Relaxed structures: GdLa2O3

The outermost plane of La on both faces of a (10-10) film of GdLa2O3 was replaced by Y, Nd or Lu. The film has 18 atoms in its cell. They relaxed, at the in-plane lattice that an earlier step gave it.

A (10-10) film of GdLa2O3, about 9 Å thick (on the ordered crystal's own axes), spin-polarized, relaxed in PBEsol:
18
Lattice="3.523 0 0 0 8.7611 0 0 0 21.1393" pbc="T T F"
La 0 2.989 6.603
O 0 7.528 6.981
O 1.762 4.377 7.485
Gd 1.762 8.714 7.468
O 0 1.298 8.541
La 0 5.819 8.514
La 1.762 2.879 9.543
O 1.762 7.521 9.51
Gd 0 0 10.57
O 0 4.381 10.57
O 1.762 1.24 11.629
La 1.762 5.882 11.596
La 0 2.942 12.625
O 0 7.463 12.598
Gd 1.762 0.048 13.672
O 1.762 4.384 13.654
O 0 1.233 14.158
La 0 5.772 14.536

A (10-10) film of GdLa2O3, about 9 Å thick (on the ordered crystal's own axes), spin-polarized, relaxed in r2SCAN:
18
Lattice="3.523 0 0 0 8.7611 0 0 0 21.1393" pbc="T T F"
La 0 3.026 6.493
O 0 7.52 6.928
O 1.762 4.426 7.433
Gd 1.762 8.729 7.378
O 0 1.261 8.523
La 0 5.828 8.49
La 1.762 2.903 9.5
O 1.762 7.542 9.514
Gd 0 0 10.57
O 0 4.381 10.57
O 1.762 1.219 11.625
La 1.762 5.859 11.639
La 0 2.933 12.649
O 0 7.5 12.617
O 1.762 4.335 13.706
Gd 1.762 0.032 13.762
O 0 1.241 14.211
La 0 5.735 14.646

A (10-10) film of GdLa2O3, about 9 Å thick (on the ordered crystal's own axes), with Y for the outermost La, spin-polarized, relaxed in PBEsol:
18
Lattice="3.523 0 0 0 8.7611 0 0 0 20.9331" pbc="T T F"
Y 0 2.9 6.706
O 0 7.492 6.859
O 1.762 4.202 7.31
Gd 1.762 8.672 7.325
O 0 1.327 8.402
La 0 5.77 8.377
O 1.762 7.517 9.376
La 1.762 2.878 9.514
Gd 0 0 10.467
O 0 4.381 10.467
La 1.762 5.883 11.419
O 1.762 1.245 11.557
O 0 7.434 12.531
La 0 2.991 12.556
Gd 1.762 0.089 13.608
O 1.762 4.559 13.623
O 0 1.269 14.074
Y 0 5.861 14.227

A (10-10) film of GdLa2O3, about 9 Å thick (on the ordered crystal's own axes), with Y for the outermost La, spin-polarized, relaxed in r2SCAN:
18
Lattice="3.523 0 0 0 8.7611 0 0 0 20.9331" pbc="T T F"
Y 0 2.906 6.636
O 0 7.463 6.806
O 1.762 4.186 7.23
Gd 1.762 8.664 7.231
O 0 1.291 8.353
La 0 5.756 8.361
O 1.762 7.555 9.365
La 1.762 2.888 9.493
Gd 0 0 10.467
O 0 4.381 10.467
La 1.762 5.873 11.44
O 1.762 1.206 11.568
La 0 3.006 12.572
O 0 7.47 12.58
Gd 1.762 0.097 13.702
O 1.762 4.575 13.703
O 0 1.298 14.127
Y 0 5.855 14.297

A (10-10) film of GdLa2O3, about 9 Å thick (on the ordered crystal's own axes), with Lu for the outermost La, spin-polarized, relaxed in PBEsol:
18
Lattice="3.523 0 0 0 8.7611 0 0 0 20.9331" pbc="T T F"
Lu 0 2.866 6.747
O 0 7.482 6.846
O 1.762 4.11 7.289
Gd 1.762 8.662 7.304
O 0 1.347 8.383
La 0 5.762 8.366
O 1.762 7.519 9.356
La 1.762 2.879 9.549
Gd 0 0 10.467
O 0 4.381 10.467
La 1.762 5.882 11.384
O 1.762 1.242 11.577
La 0 3 12.567
O 0 7.414 12.55
Gd 1.762 0.099 13.629
O 1.762 4.651 13.644
O 0 1.279 14.087
Lu 0 5.895 14.186

A (10-10) film of GdLa2O3, about 9 Å thick (on the ordered crystal's own axes), with Lu for the outermost La, spin-polarized, relaxed in r2SCAN:
18
Lattice="3.523 0 0 0 8.7611 0 0 0 20.9331" pbc="T T F"
Lu 0 2.857 6.701
O 0 7.445 6.791
O 1.762 4.083 7.205
Gd 1.762 8.644 7.213
O 0 1.306 8.328
La 0 5.737 8.351
O 1.762 7.559 9.344
La 1.762 2.883 9.524
Gd 0 0 10.467
O 0 4.381 10.467
La 1.762 5.878 11.409
O 1.762 1.202 11.589
La 0 3.024 12.582
O 0 7.455 12.605
Gd 1.762 0.117 13.72
O 1.762 4.678 13.728
O 0 1.316 14.142
Lu 0 5.904 14.232
